NbMoAgAl5 (Pmm2)

This crystal was built from NbMoPtAl5 (Pmm2; itself made from NbMoAl6 by substitution) by replacing Pt by Ag.

Structure relaxed by r2SCAN in our DFT code. Relaxed separately: PBEsol (our DFT code) and the machine-learned potential MACE-MPA-0.

Computing times, on virtual CPUs of a shared AMD EPYC server
Method | k-points | One run
r2SCAN (our DFT code) | 10×9×4 | 71 s on 1 CPU
PBEsol (our DFT code) | 10×9×4 | 47 s on 1 CPU
TPSS (VASP) | 10×9×4 | not given
rMS-RPBEl (VASP) | 10×9×4 | not given
HSE06 (our DFT code) | 8×7×3 | 82 s on 2 CPUs
MACE-MPA-0 | n/a | under 1 s on 1 CPU
One run is the wall time to compute the 8-atom cell from scratch, at fixed geometry with those k-points, plus any analysis of its bands, orbitals and charges, which differs between methods.

The resistivity is only the part that phonons cause in a perfect, ordered crystal, by the Boltzmann equation with harmonic phonons and no thermal expansion. In tests, half of 74 compounds measured 1.1 to 2 times r2SCAN's value, or 1.2 to 2.1 times PBEsol's, in part from their defects. A quarter measured more, carbides often several times as much, and a few about a third less than was computed. The mean over directions is the inverse of the mean conductivity, and is near a polycrystal's value. The density of states is a broadened average over interpolated bands, and can be 20% or more from the value at the Fermi level itself.

The crystal is orthorhombic (Pmm2). Its primitive cell in extended XYZ format, in Å:
8
Lattice="3.725 0 0 0 3.8096 0 0 0 8.8129" pbc="T T T"
Al 1.863 1.905 0.101
Al 0 0 4.306
Al 1.863 0 6.648
Al 1.863 0 2.164
Al 0 1.905 6.664
Nb 1.863 1.905 4.512
Mo 0 0 8.685
Ag 0 1.905 2.171

Property | r2SCAN | PBEsol | MACE-MPA-0
Formation energy (eV/atom) | −0.290 | −0.272 | −0.268
Volume per atom (Å³) | 15.63 | 15.48 | 15.46
Resistivity from phonons at 300 K (mean over directions), in μΩ cm | 41.7 | 42.0 | n/a
Bulk modulus (GPa) | n/a | 141 | 156
Density of states at E_F (states/eV per atom) | 0.31 | 0.34 | n/a
Shear modulus (GPa) | n/a | 90 | 81

It has no band gap in r2SCAN, and the states at the Fermi level are mainly Nb d and Mo d. It has none in HSE06 either.

At 0 K, r2SCAN finds no imaginary vibration in a supercell of 256 atoms.